Relaxed structures: Hf4S

Films of Hf4S with (001) faces were cut to different thicknesses. Each has the bulk's composition, and bare surfaces. The in-plane lattice was held at the bulk's, and all atoms relaxed.

Hf4S (P2/c), relaxed in PBEsol (GPAW):
{"group": "P2/c", "cell": {"a": 5.488, "b": 6.574, "c": 5.718, "beta": 90.16}, "sites": [["Hf", "4g", 0.2772, 0.1112, 0.9162], ["Hf", "4g", 0.2857, 0.3661, 0.4138], ["S", "2e", 0, 0.3727, 0.75]]}

The (001) surface of Hf4S (P2/c), 5.7 Å film, relaxed in r2SCAN (VASP):
10
Lattice="5.5182 0 0 0 6.6111 0 0 0 17.7505" pbc="T T F"
Hf 3.899 5.735 6.829
Hf 4.203 2.074 6.925
S 0.24 4.089 6.885
Hf 1.282 6.035 8.395
Hf 1.459 2.608 8.569
Hf 4.046 4.003 9.181
Hf 4.223 0.576 9.356
Hf 1.301 4.537 10.826
Hf 1.605 0.877 10.922
S 5.264 2.522 10.865

The (001) surface of Hf4S (P2/c), 5.7 Å film, relaxed in PBEsol (GPAW):
10
Lattice="5.4882 0 0 0 6.5742 0 0 0 17.7505" pbc="T T F"
Hf 3.829 5.681 6.842
S 0.227 4.093 6.93
Hf 4.179 2.076 6.965
Hf 1.267 6.02 8.368
Hf 1.451 2.595 8.551
Hf 4.023 3.98 9.199
Hf 4.208 0.554 9.382
S 5.247 2.481 10.82
Hf 1.295 4.498 10.785
Hf 1.646 0.894 10.909

The (001) surface of Hf4S (P2/c), 8.6 Å film, relaxed in r2SCAN (VASP):
15
Lattice="5.5182 0 0 0 6.6111 0 0 0 20.6039" pbc="T T F"
Hf 3.823 5.815 6.828
Hf 4.289 2.155 6.853
S 0.212 4.219 6.969
Hf 1.552 2.551 8.397
Hf 1.285 5.954 8.547
Hf 4.02 0.732 9.325
Hf 3.953 4.212 9.255
S 5.508 2.521 10.302
Hf 1.478 0.732 11.279
Hf 1.545 4.212 11.349
Hf 4.213 5.954 12.057
Hf 3.946 2.551 12.207
S 5.285 4.219 13.635
Hf 1.209 2.155 13.751
Hf 1.675 5.815 13.776

The (001) surface of Hf4S (P2/c), 8.6 Å film, relaxed in PBEsol (GPAW):
15
Lattice="5.4882 0 0 0 6.5742 0 0 0 20.6039" pbc="T T F"
Hf 4.224 2.157 6.894
Hf 3.623 5.695 6.863
S 0.124 4.239 7.003
Hf 1.513 2.606 8.376
Hf 1.153 5.959 8.593
Hf 3.911 0.72 9.32
Hf 3.964 4.167 9.296
S 5.478 2.413 10.302
Hf 1.557 0.72 11.284
Hf 1.504 4.167 11.308
Hf 4.315 5.959 12.011
Hf 3.955 2.606 12.228
S 5.343 4.239 13.601
Hf 1.243 2.157 13.71
Hf 1.845 5.695 13.741

The (001) surface of Hf4S (P2/c), 11.4 Å film, relaxed in r2SCAN (VASP):
20
Lattice="5.5182 0 0 0 6.6111 0 0 0 23.4573" pbc="T T F"
Hf 4.279 2.037 6.846
Hf 3.812 5.718 6.824
S 0.207 4.116 6.932
Hf 1.538 2.443 8.355
Hf 1.264 5.876 8.519
Hf 3.963 4.035 9.174
Hf 3.996 0.611 9.369
S 5.498 2.442 10.311
Hf 1.541 4.218 11.191
Hf 1.518 0.769 11.269
Hf 3.973 5.843 12.188
Hf 3.95 2.394 12.267
S 5.511 4.169 13.147
Hf 1.495 6 14.088
Hf 1.528 2.576 14.283
Hf 4.227 0.735 14.938
Hf 3.953 4.168 15.102
S 5.283 2.495 16.525
Hf 1.678 0.893 16.633
Hf 1.212 4.574 16.611

The (001) surface of Hf4S (P2/c), 11.4 Å film, relaxed in PBEsol (GPAW):
20
Lattice="5.4882 0 0 0 6.5742 0 0 0 23.4573" pbc="T T F"
Hf 4.247 2.047 6.896
Hf 3.68 5.662 6.864
S 0.155 4.137 6.982
Hf 1.511 2.465 8.365
Hf 1.199 5.874 8.557
Hf 3.945 4.024 9.215
Hf 3.922 0.613 9.391
S 5.458 2.407 10.311
Hf 1.522 4.189 11.184
Hf 1.496 0.76 11.296
Hf 3.965 5.815 12.161
Hf 3.939 2.385 12.273
S 0.003 4.167 13.146
Hf 1.539 5.961 14.067
Hf 1.516 2.551 14.243
Hf 4.262 0.7 14.9
Hf 3.95 4.109 15.092
S 5.306 2.437 16.475
Hf 1.781 0.913 16.593
Hf 1.214 4.527 16.561
